Relaxed structures: SrSiAs2

Films of SrSiAs2 with (110) faces were cut to different thicknesses. Each has the bulk's composition, and bare surfaces. Indices refer to the conventional cell of the ordered crystal (I-42d). The in-plane lattice was held at the bulk's, and all atoms relaxed.

SrSiAs2 (I-42d), relaxed in r2SCAN-L (VASP):
{"group": "I-42d", "cell": {"a": 7.101, "c": 8.075}, "sites": [["As", "8d", 0.1645, 0.25, 0.625], ["Si", "4b", 0, 0, 0.5], ["Sr", "4a", 0, 0, 0]]}

The (110) surface of SrSiAs2 (I-42d), 5.0 Å film, relaxed in HSE06 (VASP):
8
Lattice="6.4402 0.1113 0 -1.4595 6.2736 0 0 0 16.3515" pbc="T T F"
As 1.549 3.048 6.367
Sr 1.541 6.246 6.892
As 4.56 5.044 7.241
Si -0.392 3.109 7.413
Si -1.122 6.246 8.939
As 5.289 1.908 9.111
Sr 2.27 3.109 9.46
As 0.819 6.185 9.985

The (110) surface of SrSiAs2 (I-42d), 5.0 Å film, relaxed in PBEsol (VASP):
8
Lattice="6.3746 0 0 -1.5515 6.1829 0 0 0 16.3515" pbc="T T F"
As 1.517 2.985 6.368
Sr 1.43 6.155 6.919
As 4.396 4.835 7.197
Si -0.454 3.027 7.402
Si -1.23 6.119 8.949
As 5.172 1.744 9.154
Sr 2.206 3.064 9.433
As 0.741 6.077 9.984

The (110) surface of SrSiAs2 (I-42d), 5.0 Å film, relaxed in r2SCAN (VASP):
8
Lattice="6.4461 0.099 0 -1.4728 6.2764 0 0 0 16.3515" pbc="T T F"
As 1.547 3.044 6.364
Sr 1.531 6.247 6.89
As 4.556 5.036 7.235
Si -0.403 3.105 7.401
Si -1.14 6.244 8.951
As 5.293 1.898 9.116
Sr 2.267 3.109 9.462
As 0.81 6.183 9.987

The (110) surface of SrSiAs2 (I-42d), 7.5 Å film, relaxed in HSE06 (VASP):
12
Lattice="6.4402 0.1113 0 -1.4595 6.2736 0 0 0 18.8647" pbc="T T F"
As 1.388 3.068 6.205
Sr 1.126 6.22 6.549
As 4.545 5.257 7.329
Si -0.398 3.331 7.471
As 5.518 2.204 9.311
Sr 2.508 3.215 9.432
Si 4.912 6.297 9.432
As 0.795 5.889 9.554
Si 3.328 0.425 11.394
As 3.993 5.688 11.535
Sr 5.759 2.605 12.316
As 2.638 2.093 12.659

The (110) surface of SrSiAs2 (I-42d), 7.5 Å film, relaxed in PBEsol (VASP):
12
Lattice="6.3746 0 0 -1.5515 6.1829 0 0 0 18.8647" pbc="T T F"
As 1.499 3.023 6.269
Sr 1.28 6.137 6.772
As 4.448 5.04 7.265
Si -0.426 3.21 7.364
As 5.272 1.942 9.155
Sr 2.382 3.053 9.432
Si 4.681 6 9.432
As 0.601 5.586 9.71
Si 3.218 0.368 11.501
As 3.806 5.541 11.599
Sr 5.641 2.735 12.093
As 2.567 2.19 12.595

The (110) surface of SrSiAs2 (I-42d), 7.5 Å film, relaxed in r2SCAN (VASP):
12
Lattice="6.4461 0.099 0 -1.4728 6.2764 0 0 0 18.8647" pbc="T T F"
As 1.398 3.054 6.203
Sr 1.165 6.212 6.562
As 4.544 5.247 7.318
Si -0.411 3.318 7.442
As 5.514 2.192 9.295
Sr 2.495 3.198 9.432
Si 4.903 6.285 9.432
As 0.784 5.882 9.57
Si 3.318 0.409 11.423
As 3.984 5.684 11.547
Sr 5.742 2.642 12.303
As 2.622 2.099 12.662

The (110) surface of SrSiAs2 (I-42d), 10.1 Å film, relaxed in HSE06 (VASP):
16
Lattice="6.4402 0.1113 0 -1.4595 6.2736 0 0 0 21.3778" pbc="T T F"
As 1.488 3.062 6.226
Sr 1.361 6.202 6.764
Si -0.35 3.266 7.431
As 4.653 5.246 7.363
As 5.432 2.071 9.168
Sr 2.532 3.153 9.289
Si 5 6.259 9.467
As 0.839 5.747 9.802
As 4.059 5.803 11.576
Si 1.78 6.203 11.911
Sr -0.688 3.097 12.089
As 2.212 2.015 12.21
Si 2.87 3.321 13.947
As 1.433 5.19 14.015
Sr 4.581 6.258 14.614
As 4.708 3.118 15.152

The (110) surface of SrSiAs2 (I-42d), 10.1 Å film, relaxed in PBEsol (VASP):
16
Lattice="6.3746 0 0 -1.5515 6.1829 0 0 0 21.3778" pbc="T T F"
As 1.546 3.038 6.287
Sr 1.407 6.159 6.879
As 4.535 5.073 7.266
Si -0.387 3.211 7.368
As 5.224 1.893 9.087
Sr 2.377 3.034 9.367
Si 4.779 6.022 9.415
As 0.67 5.575 9.833
As 3.858 5.575 11.545
Sr 5.565 3.034 12.011
Si 1.591 6.022 11.963
As 2.037 1.893 12.291
Si 2.8 3.211 14.01
As 1.348 5.073 14.112
Sr 4.595 6.159 14.499
As 4.734 3.038 15.091

The (110) surface of SrSiAs2 (I-42d), 10.1 Å film, relaxed in r2SCAN (VASP):
16
Lattice="6.4461 0.099 0 -1.4728 6.2764 0 0 0 21.3778" pbc="T T F"
As 1.489 3.054 6.214
Sr 1.369 6.203 6.756
As 4.645 5.237 7.348
Si -0.367 3.258 7.398
As 5.431 2.066 9.156
Sr 2.515 3.142 9.284
Si 4.993 6.253 9.46
As 0.833 5.753 9.8
As 4.056 5.802 11.578
Si 1.77 6.204 11.918
Sr -0.708 3.093 12.094
As 2.208 2.016 12.222
Si 2.856 3.307 13.98
As 1.422 5.187 14.03
Sr 4.592 6.252 14.622
As 4.712 3.104 15.164

The (110) surface of SrSiAs2 (I-42d), 12.6 Å film, relaxed in HSE06 (VASP):
20
Lattice="6.4402 0.1113 0 -1.4595 6.2736 0 0 0 23.8909" pbc="T T F"
As 1.549 3.134 6.298
Sr 1.434 6.296 6.847
As 4.681 5.292 7.325
Si -0.345 3.306 7.407
As 5.305 2.043 9.041
Sr 2.482 3.229 9.389
Si 4.931 6.274 9.453
As 0.763 5.791 9.863
As 3.977 5.773 11.542
Sr 5.623 3.136 11.945
Si 1.725 6.284 11.945
As 2.141 2.07 12.349
As 1.481 5.231 14.028
Si 2.394 3.117 14.438
Sr 0.038 0 14.502
As 4.64 2.561 14.85
Si -0.659 3.551 16.484
As 1.504 2.636 16.566
Sr 1.808 6.004 17.044
As 5.153 5.458 17.593

The (110) surface of SrSiAs2 (I-42d), 12.6 Å film, relaxed in PBEsol (VASP):
20
Lattice="6.3746 0 0 -1.5515 6.1829 0 0 0 23.8909" pbc="T T F"
As 1.572 3.094 6.31
Sr 2.971 0.04 6.888
As 4.551 5.12 7.253
Si -0.381 3.256 7.353
As 5.171 1.907 9.023
Sr 2.355 3.1 9.411
Si 4.749 6.053 9.417
As 0.648 5.654 9.837
As 3.827 5.551 11.532
Sr 5.479 2.938 11.945
Si 1.579 6.111 11.945
As 2.041 1.972 12.359
As 1.363 5.096 14.054
Si 2.303 2.988 14.474
Sr -1.529 6.13 14.48
As 4.554 2.388 14.868
Si -0.712 3.514 16.538
As 1.447 2.568 16.638
Sr 1.728 5.983 17.003
As -1.344 5.369 17.581

The (110) surface of SrSiAs2 (I-42d), 12.6 Å film, relaxed in r2SCAN (VASP):
20
Lattice="6.4461 0.099 0 -1.4728 6.2764 0 0 0 23.8909" pbc="T T F"
As 1.556 3.122 6.281
Sr 1.45 6.29 6.833
As 4.682 5.28 7.302
Si -0.354 3.296 7.369
As 5.312 2.037 9.029
Sr 2.466 3.208 9.38
Si 4.927 6.263 9.439
As 0.76 5.792 9.853
As 3.973 5.764 11.537
Sr 5.619 3.121 11.945
Si 1.716 6.282 11.945
As 2.138 2.069 12.354
As 1.474 5.235 14.037
Si 2.389 3.115 14.452
Sr -1.448 6.261 14.511
As 4.642 2.56 14.862
Si -0.677 3.547 16.522
As 1.495 2.638 16.589
Sr 1.789 6.026 17.058
As 5.136 5.457 17.61
